Monoclinic TlAlPAs from first principles

TlAlPAs was built from InAlPAs (Cm; itself made from InP by substitution) by replacing In by Tl.

Structure relaxed by r2SCAN in the program VASP. Also run on that structure: G0W0@r2SCAN (VASP). Relaxed separately: PBEsol (GPAW).

Computing times, on virtual CPUs of a shared AMD EPYC server
Method | k-points | One run
r2SCAN (VASP) | 6×6×3 | not given
r2SCAN (GPAW) | 6×6×3 | 9.1 min on 8 CPUs
PBEsol (GPAW) | 6×6×3 | 2.6 min on 2 CPUs
M06 (VASP) | 3×3×2 | not given
HSE06 (VASP) | 3×3×2 | not given
G0W0@r2SCAN (VASP) | 4×4×2 | not given
evGW0@r2SCAN (VASP) | 3×3×2 | not given
One run is the wall time to compute the 8-atom cell from scratch, at fixed geometry with those k-points, plus any analysis of its bands, orbitals and charges, which differs between methods.

The G0W0@r2SCAN gap is rough, as its basis and k-mesh aren't fully converged. Spin-orbit coupling is left out of the properties listed below, though the crystal holds Tl. The formation energy's elemental references include orthorhombic P.

{"space_group": "Cm (No. 8)", "abc_angstrom": [13.692, 4.128, 7.16], "angles": [90, 99.87, 90], "sites": [["Al", "2a", 0.5069, 0, 0.5075], ["Al", "2a", 0.2424, 0, 0.7441], ["P", "2a", 0.6828, 0, 0.5838], ["P", "2a", 0.1927, 0, 0.0452], ["As", "2a", 0.9504, 0, 0.3363], ["As", "2a", 0.4241, 0, 0.7831], ["Tl", "2a", 0, 0, 0.9925], ["Tl", "2a", 0.7508, 0, 0.2574]]}

Band gap (eV): r2SCAN gives 0.55, G0W0@r2SCAN gives 0.86, PBEsol gives 0.22
Formation energy (eV/atom): r2SCAN gives −0.264, PBEsol gives −0.150
Volume per atom (Å³): r2SCAN gives 24.92, PBEsol gives 24.71
Harmonic-mean electron mass (m_e): r2SCAN gives 0.070

In r2SCAN the gap is direct; the valence edge is mainly As p and P p. The self-consistent evGW0@r2SCAN in the program VASP gives a band gap of 0.90 eV. M06 typically makes a semiconductor's gap 0.5 eV too wide. The hybrid M06 in the program VASP disagrees on the band gap, giving 1.50 eV.

At 0 K, the machine-learned potential MACE-MPA-0 finds no imaginary vibration in a supercell of 64 atoms.